Relaxed structures: WMoGe2Si2

The amount of Hf in WMoGe2Si2 was varied, by putting it in place of one W atom in cells of 36 and 24 atoms. In each cell the atoms and the lattice relaxed.

WMoGe2Si2 (Amm2), relaxed in r2SCAN:
{"group": "Amm2", "cell": {"a": 4.616, "b": 4.621, "c": 7.993}, "sites": [["Ge", "2a", 0, 0, 0.3362], ["Ge", "2b", 0.5, 0, 0.1635], ["Mo", "2a", 0, 0, 0.9959], ["Si", "2a", 0, 0, 0.6635], ["Si", "2b", 0.5, 0, 0.8367], ["W", "2b", 0.5, 0, 0.5041]]}

Hf substituting for W in WMoGe2Si2 (Amm2), 16.7% Hf, relaxed in r2SCAN:
{"group": "Imm2", "cell": {"a": 9.268, "b": 13.916, "c": 8.044}, "sites": [["Ge", "2a", 0, 0, 0.4149], ["Ge", "2b", 0, 0.5, 0.9123], ["Ge", "4c", 0.2473, 0, 0.5852], ["Ge", "4d", 0, 0.1658, 0.9136], ["Ge", "4d", 0, 0.331, 0.414], ["Ge", "8e", 0.2497, 0.3335, 0.5864], ["Hf", "2b", 0, 0.5, 0.2525], ["Mo", "4c", 0.2483, 0, 0.247], ["Mo", "8e", 0.2488, 0.1673, 0.7459], ["Si", "2a", 0, 0, 0.0871], ["Si", "2b", 0, 0.5, 0.5902], ["Si", "4c", 0.2447, 0, 0.9153], ["Si", "4d", 0, 0.1669, 0.5861], ["Si", "4d", 0, 0.3293, 0.0849], ["Si", "8e", 0.2495, 0.1667, 0.4133], ["W", "2a", 0, 0, 0.7541], ["W", "4d", 0, 0.1655, 0.2536], ["W", "4d", 0, 0.3312, 0.7537]]}

Hf substituting for W in WMoGe2Si2 (Amm2), 25% Hf, relaxed in r2SCAN:
24
Lattice="-4.6418 4.6463 0 4.6418 4.6463 0 0 0 -8.0764" pbc="T T T"
W 2.321 2.341 -8.047
W 2.321 6.951 -8.047
Si 0 2.323 -6.767
Ge -2.321 4.646 -6.774
Ge 2.321 4.646 -6.758
Si 0 6.969 -6.767
Si 2.321 2.38 -5.379
Ge 0.032 4.646 -5.378
Ge 4.61 4.646 -5.378
Si 2.321 6.912 -5.379
Mo 0 2.323 -4.071
Mo 0 6.969 -4.071
Hf -2.321 4.646 -4.018
W 2.321 4.646 -4.008
Ge 2.321 2.353 -2.702
Si 0.062 4.646 -2.697
Si 4.58 4.646 -2.697
Ge 2.321 6.939 -2.702
Ge 0 2.323 -1.312
Si -2.321 4.646 -1.281
Si 2.321 4.646 -1.32
Ge 0 6.969 -1.312
Mo 0.017 4.646 -0.026
Mo 4.625 4.646 -0.026
